Orthorhombic CsRbVF6 from first principles

The starting structure is that of Cs2VF6 (Cmcm), with the Cs on one of its sites replaced by Rb.

Method
VASP relaxed the atoms and the lattice in PBE+U, with PBE PAW potentials (F, V_pv, Rb_sv, Cs_sv), a 520 eV cutoff, Gaussian smearing of 0.05 eV, U = 3.25 eV on V d and 4×4×3 k-points along the computed cell's own vectors. r2SCAN was run once at that geometry, with no U, from the same starting spins. The spins are collinear and spin–orbit coupling is left out, so no moment has an orbital part. An atom's moment is the part within a sphere round it, so the atoms' moments needn't add up to the cell's. In a test, such moments on V to Ni lay typically 0.2 to 0.4 μB from measured ordered moments. In a test, a search of spin orders like the one below ended with antiparallel spins for three in four known antiferromagnets, and with parallel ones for seven in eight ferromagnets.

Computing times, on virtual CPUs of a shared server
Method | k-points | Work | Runs | Total CPU time
PBE+U (VASP) | 4×4×3 | 1 cell of 18 atoms, relaxed | 4 | 92 min
r2SCAN (VASP) | 4×4×3 | 1 cell of 18 atoms, fixed geometry | 1 | 78 min
A total includes any relaxation, mostly from another method's geometry, and further runs for band edges, spin states, other properties or references, whose cells and meshes can differ.

The PBE+U formation energy is against the pure elements, each relaxed by the same method but with no U on V. It includes the fitted corrections of Wang et al. (2021) that the Materials Project uses: −0.462 eV for each F and −1.700 eV for each V. In a test on known compounds, such values lay typically 0.05 eV per atom from measured enthalpies, and over 0.18 in one case of ten. It doesn't show whether the crystal is stable against other compounds.

Structure
The crystal is orthorhombic, Cmcm (No. 63), with a = 6.163 Å, b = 15.085 Å, c = 7.233 Å. These and the sites are of the conventional cell, and the computed one has 18 atoms.

Element | Site | Position | Spin moment in PBE+U (μB) | Spin moment in r2SCAN (μB)
F | 4c | 0, 0.7483, 1/4 | −0.02 | −0.02
F | 4c | 0, 0.5036, 1/4 | −0.03 | −0.03
F | 16h | 0.2784, 0.1280, 0.0654 | 0.01 | 0.01
V | 4c | 0, 0.6245, 1/4 | 0.98 | 0.96
Rb | 4c | 0, 0.2670, 1/4 | 0.00 | 0.00
Cs | 4c | 0, 0.0490, 3/4 | 0.00 | 0.00

Results
Property | Method and value
Net spin moment of the 18-atom cell | PBE+U gives 2.00 μB, r2SCAN gives 2.01 μB
Formation energy | PBE+U gives −3.182 eV/atom
Volume | PBE+U gives 18.68 Å³ per atom

In PBE+U the state given has parallel spins, and a gap at the computed k-points. Its spins started with sizes of 3 μB on V. The crystal was first relaxed from a start with parallel spins, and one other pattern of signs was then tried at that geometry. The first state is the one given. The other had antiparallel spins that cancel, and lay within 1 meV per atom of V of it, above or below. So small a difference leaves the true order open. The relaxation kept the symmetry of the atoms and their starting spins. Any distortions of under 0.02 Å were then averaged out.